Relaxed structures: LiBeAs

In LiBeAs, every Be atom was replaced by Mn or Co. Each began in the structure of LiBeAs, and the atoms and the lattice relaxed within its symmetry.

LiMnAs (P4/nmm), spin-polarized, relaxed in PBEsol (VASP):
{"group": "P4/nmm", "origin": 2, "cell": {"a": 3.677, "c": 6.356}, "sites": [["As", "2c", 0.25, 0.25, 0.2401], ["Li", "2c", 0.25, 0.25, 0.6582], ["Mn", "2a", 0.25, 0.75, 0]]}
